Mn2Rh3Ge (P63/mmc)

Mn2Rh3Ge was modelled from Hf2Co3Ge (P63/mmc) by replacing Hf by Mn, then replacing Co by Rh.

How was it computed?
The DFT code relaxed the cell in r2SCAN, with the DFT code's soft PAW datasets, plane waves to 500 eV, Gaussian smearing of 0.1 eV. A copy was also relaxed with the hybrid HSE06 and PBEsol.

Computing times, on virtual CPUs of a shared AMD EPYC server
Method | k-points | One run
r2SCAN | 8×8×5 | 2.1 min on 1 CPU
PBEsol | 8×8×5 | 75 s on 1 CPU
r2SCAN (second run) | 8×8×5 | 76 s on 1 CPU
HSE06 | 8×8×5 | 72 s on 16 CPUs
HSE12s | 8×8×5 | 75 s on 16 CPUs
PBEsol+DMFT (w2dynamics) | 8×8×6 | not given
One run is the wall time to compute the 12-atom cell from scratch, at fixed geometry with those k-points, plus any analysis of its bands, orbitals and charges, which differs between methods. DMFT's k-points and times are for primitive cells, which can have fewer atoms, and one run covers its bands and all the iterations of its loop.

A machine-learned potential finds that this structure, once disturbed, distorts and gains at least 19 meV per atom. The formation energy's elemental references include antiferromagnetic fcc Mn. HSE06 tends to make a metal's bands too wide and its moments too large, so a GGA is often nearer to measurement. Bulk Mn2Rh3Ge was computed with parallel spins. At its relaxed geometry under PBEsol, the lower of two antiparallel starts ends about 120 meV per magnetic atom lower, so the moment, gap and stability given are not the ground state's.

What does the calculation predict?
Formation energy (eV/atom): r2SCAN gives −0.331, HSE06 gives −0.497, PBEsol gives −0.052
Spin moment per atom (μB): r2SCAN gives 1.48, HSE06 gives 1.51, PBEsol gives 1.42
Volume per atom (Å³): r2SCAN gives 15.12, HSE06 gives 15.27, PBEsol gives 14.66
Bulk modulus (GPa): r2SCAN gives 169, PBEsol gives 180

It has no band gap in r2SCAN, and the states at the Fermi level are mainly Rh d. It has none in HSE06 or HSE12s either. Dynamical mean-field theory (PBEsol+DMFT in w2dynamics; U = 6 eV and J = 0.76 eV on Mn d; U = 4.5 eV and J = 0.67 eV on Rh d) describes the paramagnet at 600 K. Such results depend on U and J. The paramagnet is a bad metal, in which d electrons of Mn scatter too strongly to form quasiparticles, so it has no mass enhancement. It has unscreened d moments of up to 4.0 μB.

What is known of its stability?
At 0 K, PBEsol finds it unstable in this magnetic order.

Where are the atoms?
data_Mn2Rh3Ge
_symmetry_space_group_name_H-M 'P63/mmc'
_symmetry_Int_Tables_number 194
_cell_length_a 5.319
_cell_length_b 5.319
_cell_length_c 7.403
_cell_angle_alpha 90
_cell_angle_beta 90
_cell_angle_gamma 120
loop_
_atom_site_label
_atom_site_fract_x
_atom_site_fract_y
_atom_site_fract_z
Rh1 0.3443 0.1721 0.25
Ge1 0 0 0
Mn1 0.3333 0.6667 0.066